Relaxed structures: Cu2TeSe3

Films of Cu2TeSe3 with (010) faces were cut to different thicknesses. Each has the bulk's composition, and bare surfaces. Indices refer to the conventional cell of the ordered crystal (Cc). The in-plane lattice was held at the bulk's, and all atoms relaxed.

The (010) surface of Cu2TeSe3 (Cc), 5.7 Å film, relaxed in r2SCAN:
12
Lattice="7.5787 0.1795 0 -2.4022 6.3344 0 0 0 17.3892" pbc="T T F"
Se 5.146 3.983 6.628
Te 2.572 3.24 6.69
Se 2.562 0.651 6.803
Cu -1.983 6.029 7.265
Se 6.246 0.916 8.568
Cu -1.165 3.214 8.571
Cu 3.825 0.137 8.818
Se 1.256 3.993 8.821
Cu 3.007 2.952 10.124
Se 5.15 3.908 10.586
Te 5.16 6.497 10.699
Se 2.558 0.726 10.761

The (010) surface of Cu2TeSe3 (Cc), 5.7 Å film, relaxed in PBEsol:
12
Lattice="7.4554 -0.0003 0 -2.5113 6.2475 0 0 0 17.3892" pbc="T T F"
Se 4.987 3.749 6.62
Te 2.443 3.104 6.7
Se 2.511 0.543 6.853
Cu -2.127 5.929 7.321
Se 6.122 0.778 8.54
Cu -1.188 3.213 8.555
Cu 3.795 0.089 8.834
Se 1.139 3.902 8.849
Cu 2.857 2.806 10.068
Se 4.983 3.667 10.536
Te 4.915 6.228 10.689
Se 2.515 0.625 10.769

The (010) surface of Cu2TeSe3 (Cc), 11.4 Å film, relaxed in r2SCAN:
24
Lattice="7.5787 0.1795 0 -2.4022 6.3344 0 0 0 23.1011" pbc="T T F"
Se 4.939 3.911 6.372
Te 2.401 3.109 6.667
Se 2.496 0.496 6.898
Cu -2.102 5.906 7.124
Se 6.068 0.885 8.268
Cu 5.782 3.235 8.444
Cu 1.53 6.198 8.734
Se 1.421 3.818 8.896
Te 0.336 0.163 10.04
Se 5.258 4.104 10.542
Cu 2.956 3.393 10.733
Se 3.249 1.029 10.779
Se 7.038 1.119 12.323
Cu -0.834 3.303 12.368
Se 1.469 4.014 12.56
Te 4.125 0.253 13.061
Se 5.21 3.907 14.205
Cu -2.259 6.108 14.367
Cu 1.993 3.145 14.657
Se 2.279 0.795 14.833
Cu 1.687 5.996 15.978
Se 6.285 0.585 16.203
Te 6.19 3.199 16.434
Se 1.15 3.821 16.729

The (010) surface of Cu2TeSe3 (Cc), 11.4 Å film, relaxed in PBEsol:
24
Lattice="7.4554 -0.0003 0 -2.5113 6.2475 0 0 0 23.1011" pbc="T T F"
Se 4.796 3.611 6.49
Te 2.274 2.913 6.719
Se 2.469 0.356 7.013
Cu -2.218 5.739 7.273
Se 5.986 0.742 8.291
Cu 6.025 3.181 8.496
Cu 1.399 5.977 8.843
Se 1.004 3.651 8.91
Te 0.432 0.223 10.032
Se 4.942 3.91 10.504
Cu 2.58 3.307 10.725
Se 3.265 1.024 10.762
Se 6.993 1.024 12.339
Cu -1.147 3.308 12.376
Se 1.214 3.91 12.598
Te 4.16 0.222 13.069
Se 4.732 3.651 14.191
Cu -2.329 5.978 14.258
Cu 2.297 3.181 14.605
Se 2.259 0.742 14.81
Cu 1.51 5.739 15.828
Se 6.197 0.356 16.089
Te 6.001 2.913 16.382
Se 1.068 3.611 16.611

The (010) surface of Cu2TeSe3 (Cc), 11.4 Å film, relaxed in HSE06:
24
Lattice="7.7503 0.076 0 -2.5425 6.3111 0 0 0 23.1011" pbc="T T F"
Se 4.829 3.666 6.32
Te 2.37 2.982 6.689
Se 2.514 0.434 6.96
Cu -2.311 5.815 7.044
Se 6.242 0.76 8.292
Cu 5.776 3.111 8.428
Cu 1.497 6.141 8.812
Se 1.509 3.723 8.931
Te 0.343 0.273 10.033
Se 5.463 4.126 10.52
Cu 3.146 3.432 10.74
Se 3.255 1.005 10.86
Se 7.13 1.043 12.241
Cu -0.729 3.394 12.361
Se 1.588 4.088 12.581
Te 4.218 0.311 13.068
Se 5.385 3.761 14.17
Cu -2.378 6.103 14.289
Cu 1.901 3.073 14.674
Se 2.367 0.722 14.809
Se 6.39 0.472 16.141
Cu 1.564 5.853 16.057
Te 6.245 3.02 16.412
Se 0.954 3.628 16.781

The (010) surface of Cu2TeSe3 (Cc), 17.1 Å film, relaxed in r2SCAN:
36
Lattice="7.5787 0.1795 0 -2.4022 6.3344 0 0 0 28.8131" pbc="T T F"
Se 4.963 3.868 6.412
Te 2.398 3.069 6.674
Se 2.487 0.482 6.897
Cu -2.103 5.859 7.13
Se 6.073 0.88 8.25
Cu 6.17 3.329 8.396
Cu 1.547 6.132 8.712
Se 1.165 3.765 8.846
Te 0.288 0.06 10.028
Se 5.037 4.036 10.41
Se 3.267 0.977 10.749
Cu 2.69 3.304 10.757
Se 7.014 1.147 12.281
Cu -1.129 3.278 12.274
Se 1.262 3.896 12.623
Te 4.104 0.124 13.001
Se 4.86 3.945 14.058
Cu 5.2 6.308 14.343
Cu 2.612 3.051 14.47
Se 2.271 0.688 14.755
Te -0.886 3.201 15.812
Se 6.252 0.818 16.19
Cu 3.861 0.201 16.539
Se 2.024 4.224 16.532
Cu 0.102 0.047 18.056
Se 5.855 4.234 18.065
Se 2.449 0.779 18.403
Te 2.876 3.317 18.785
Se 6.155 0.687 19.967
Cu -1.042 2.875 20.102
Cu 1.179 6.406 20.417
Se 1.082 3.957 20.563
Cu 2.887 2.781 21.683
Se 5.075 3.739 21.916
Te 4.986 6.326 22.139
Se 2.375 0.611 22.401

The (010) surface of Cu2TeSe3 (Cc), 17.1 Å film, relaxed in PBEsol:
36
Lattice="7.4554 -0.0003 0 -2.5113 6.2475 0 0 0 28.8131" pbc="T T F"
Se 4.759 3.563 6.446
Te 2.247 2.854 6.74
Se 2.452 0.297 7.048
Cu -2.238 5.674 7.27
Se 5.957 0.704 8.255
Cu 6.019 3.148 8.437
Se 0.997 3.598 8.938
Cu 1.395 5.925 8.878
Te 0.383 0.188 10.011
Se 4.916 3.875 10.43
Se 3.224 0.923 10.82
Cu 2.582 3.227 10.774
Se 6.887 1.004 12.299
Cu -1.198 3.286 12.329
Se 1.176 3.815 12.638
Te 4.131 0.151 13.113
Se 4.618 3.692 14.039
Cu 4.85 6.027 14.317
Cu 2.378 2.903 14.496
Se 2.146 0.569 14.774
Te -0.853 3.275 15.7
Se 6.16 0.691 16.175
Cu 3.785 0.163 16.484
Se 1.903 4.128 16.514
Cu 0.11 0.104 18.039
Se 5.696 4.046 17.993
Se 2.444 0.752 18.383
Te 2.855 3.311 18.802
Se 5.981 0.474 19.876
Cu -1.077 2.802 19.936
Cu 3.547 0.024 20.376
Se 0.974 3.828 20.559
Cu 2.746 2.55 21.543
Se 4.924 3.42 21.765
Te 4.719 5.977 22.073
Se 2.287 0.439 22.367
